Relaxed structures: SnPbSSe

One point defect at a time was put into a sheet of SnPbSSe: Sn-on-Pb antisite; S-on-Se antisite; Pb-on-Se antisite. The perfect cell has 36 atoms. Its lattice was held, and the atoms relaxed.

A sheet of SnPbSSe, relaxed in LDA:
36
Lattice="12.7708 0 0 0 12.409 0 0 0 15.952" pbc="T T F"
Pb 0.317 2.068 6.523
Pb 4.574 2.068 6.523
Pb 8.83 2.068 6.523
Pb 0.317 6.205 6.523
Pb 4.574 6.205 6.523
Pb 8.83 6.205 6.523
Pb 0.317 10.341 6.523
Pb 4.574 10.341 6.523
Pb 8.83 10.341 6.523
Se 2.368 0 6.635
Se 6.625 0 6.635
Se 10.882 0 6.635
Se 2.368 4.136 6.635
Se 6.625 4.136 6.635
Se 10.882 4.136 6.635
Se 2.368 8.273 6.635
Se 6.625 8.273 6.635
Se 10.882 8.273 6.635
S 0.172 2.068 9.16
S 4.429 2.068 9.16
S 8.686 2.068 9.16
S 0.172 6.205 9.16
S 4.429 6.205 9.16
S 8.686 6.205 9.16
S 0.172 10.341 9.16
S 4.429 10.341 9.16
S 8.686 10.341 9.16
Sn 2.649 0 9.31
Sn 6.905 0 9.31
Sn 11.162 0 9.31
Sn 2.649 4.136 9.31
Sn 6.905 4.136 9.31
Sn 11.162 4.136 9.31
Sn 2.649 8.273 9.31
Sn 6.905 8.273 9.31
Sn 11.162 8.273 9.31

A neutral Sn-on-Pb antisite in a sheet of SnPbSSe, 36-atom cell, relaxed in LDA:
36
Lattice="12.7708 0 0 0 12.409 0 0 0 15.952" pbc="T T F"
Pb 4.574 2.068 6.525
Pb 8.839 2.068 6.513
Pb 0.32 6.199 6.513
Pb 4.564 6.194 6.536
Pb 8.844 6.194 6.523
Pb 0.32 10.346 6.513
Pb 4.564 10.351 6.536
Pb 8.844 10.351 6.523
Se 6.625 0 6.635
Se 10.904 0.017 6.623
Sn 0.329 2.068 6.574
Se 6.625 4.137 6.635
Se 10.904 4.119 6.623
Se 2.369 8.273 6.637
Se 6.615 8.273 6.624
Se 10.883 8.273 6.629
Se 2.332 0.038 6.662
Se 2.332 4.098 6.662
S 0.175 2.068 9.11
S 4.438 2.068 9.164
S 8.688 2.068 9.151
S 0.17 6.208 9.152
S 4.424 6.202 9.171
S 8.689 6.203 9.159
S 0.17 10.337 9.152
S 4.424 10.343 9.171
S 8.689 10.342 9.159
Sn 2.654 0.001 9.33
Sn 6.908 0.005 9.309
Sn 2.654 4.135 9.33
Sn 6.908 4.131 9.309
Sn 11.157 4.147 9.293
Sn 2.639 8.273 9.313
Sn 6.906 8.273 9.299
Sn 11.161 8.273 9.305
Sn 11.157 12.398 9.293

A neutral S-on-Se antisite in a sheet of SnPbSSe, 36-atom cell, relaxed in LDA:
36
Lattice="12.7708 0 0 0 12.409 0 0 0 15.952" pbc="T T F"
Pb 0.376 2.011 6.547
Pb 4.535 2.032 6.532
Pb 8.834 2.067 6.512
Pb 0.314 6.205 6.511
Pb 4.578 6.205 6.512
Pb 8.844 6.205 6.501
Pb 8.834 10.342 6.512
Pb 0.376 10.398 6.547
Pb 4.535 10.377 6.532
Se 6.622 0 6.636
Se 10.884 0 6.645
Se 2.366 4.133 6.639
Se 6.605 4.115 6.61
Se 10.903 4.117 6.609
Se 2.366 8.276 6.639
Se 6.605 8.294 6.61
Se 10.903 8.292 6.609
S 2.366 0 6.8
S 8.684 2.071 9.149
S 0.168 6.205 9.147
S 8.682 6.205 9.13
S 8.684 10.338 9.149
S 0.172 2.063 9.175
S 4.424 2.068 9.165
S 4.432 6.205 9.151
S 0.172 10.346 9.175
S 4.424 10.341 9.165
Sn 2.637 0 9.343
Sn 6.907 0 9.308
Sn 11.153 0 9.32
Sn 2.649 4.141 9.313
Sn 6.897 4.134 9.286
Sn 11.16 4.133 9.287
Sn 2.649 8.268 9.313
Sn 6.897 8.275 9.286
Sn 11.16 8.276 9.287

A neutral Pb-on-Se antisite in a sheet of SnPbSSe, 36-atom cell, relaxed in LDA:
36
Lattice="12.7708 0 0 0 12.409 0 0 0 15.952" pbc="T T F"
Pb 2.423 0 5.63
Pb 8.842 2.057 6.533
Pb 0.339 6.205 6.549
Pb 4.566 6.205 6.524
Pb 8.842 10.352 6.533
Pb 0.319 2.069 6.623
Pb 4.569 2.053 6.643
Se 6.648 4.14 6.565
Se 10.926 4.112 6.588
Pb 8.823 6.205 6.586
Se 6.648 8.269 6.565
Se 10.926 8.298 6.588
Pb 0.319 10.34 6.623
Pb 4.569 10.357 6.643
Se 6.638 0 6.704
Se 10.901 0 6.717
Se 2.376 4.135 6.714
Se 2.376 8.274 6.714
Sn 2.58 0 8.966
S 8.698 2.099 9.171
S 0.138 6.205 9.182
S 4.483 6.205 9.169
S 8.623 6.205 9.23
S 8.698 10.31 9.171
S 4.366 2.037 9.261
S 0.169 2.065 9.262
Sn 11.158 4.111 9.298
Sn 6.868 4.154 9.279
Sn 6.868 8.256 9.279
Sn 11.158 8.298 9.298
S 0.169 10.344 9.262
S 4.366 10.372 9.261
Sn 6.946 0 9.365
Sn 11.151 0 9.396
Sn 2.656 4.139 9.383
Sn 2.656 8.271 9.383
